Relaxed structures from a DFT study of InAs (F-43m) with Si on 3.7% of the In sites (6.6×10²⁰ cm⁻³); periodic array of neutral dopants, at the undoped r2SCAN+rVV10 lattice

They can include metastable forms, forms that only their symmetry keeps from distorting, and reference structures, such as a clean host or a free molecule. Many lattices were held, and may come from another functional.

A doped cell (In26SiAs27), relaxed in r2SCAN on the undoped crystal's lattice:
{"group": "F-43m", "cell": {"a": 18.247}, "sites": [["As", "4c", 0.25, 0.25, 0.25], ["As", "16e", 0.0769, 0.0769, 0.9231], ["As", "16e", 0.0835, 0.0835, 0.5835], ["As", "24g", 0.083, 0.25, 0.75], ["As", "48h", 0.0833, 0.0833, 0.2502], ["In", "16e", 0.1668, 0.1668, 0.3332], ["In", "16e", 0.1668, 0.1668, 0.6668], ["In", "24f", 0, 0, 0.3337], ["In", "48h", 0.0008, 0.1656, 0.1656], ["Si", "4a", 0, 0, 0]]}
